Computed properties of HfMnSi2 (Pmn21)

HfMnSi2 was derived from TiMnSi2 (Pmn21; itself made from TiSi by substitution) by replacing Ti by Hf.

Method
The geometry is from PBEsol (GPAW, 550 eV cutoff) under symmetry constraints. Single-point runs followed with r2SCAN (VASP). Values from the machine-learned potential PET-OMat-S follow a separate relaxation.

Computing times, on virtual CPUs of a shared server
Method | k-points | One run
PBEsol (GPAW) | 10×7×8 | 2.4 min on 8 CPUs
r2SCAN (VASP) | 10×7×8 | not given
PET-OMat-S | n/a | under 1 s on 1 CPU
One run is the wall time to compute the 8-atom cell from scratch, at fixed geometry with those k-points, plus any analysis of its bands, orbitals and charges, which differs between methods.

The density of states is a broadened average over interpolated bands, and can be 20% or more from the value at the Fermi level itself. The formation energy's elemental references include antiferromagnetic fcc Mn. The spins were started parallel, and another order may lie lower.

Properties
Property | Method and value
Formation energy (eV/atom) | PBEsol gives −0.586, PET-OMat-S gives −0.522
Spin moment per atom (μB) | PBEsol gives 0.25, r2SCAN gives 0.47
Volume per atom (Å³) | PBEsol gives 14.06, PET-OMat-S gives 14.36
Bulk modulus (GPa) | PET-OMat-S gives 148
Density of states at E_F (states/eV per atom) | PBEsol gives 0.39, r2SCAN gives 0.62

It has no band gap in PBEsol, and the states at the Fermi level are mainly Mn d.

Stability
At 0 K, PET-OMat-S finds no imaginary vibration in a supercell of 64 atoms.

Structure
The crystal is orthorhombic (Pmn21). Its primitive cell in extended XYZ format, in Å:
8
Lattice="3.8237 0 0 0 5.9525 0 0 0 4.9435" pbc="T T T"
Si 0 1.505 4.199
Si 1.912 2.048 0.745
Si 1.912 4.447 1.727
Si 0 3.905 3.217
Hf 0 0.435 1.778
Hf 1.912 5.518 4.249
Mn 1.912 2.509 3.165
Mn 0 3.444 0.693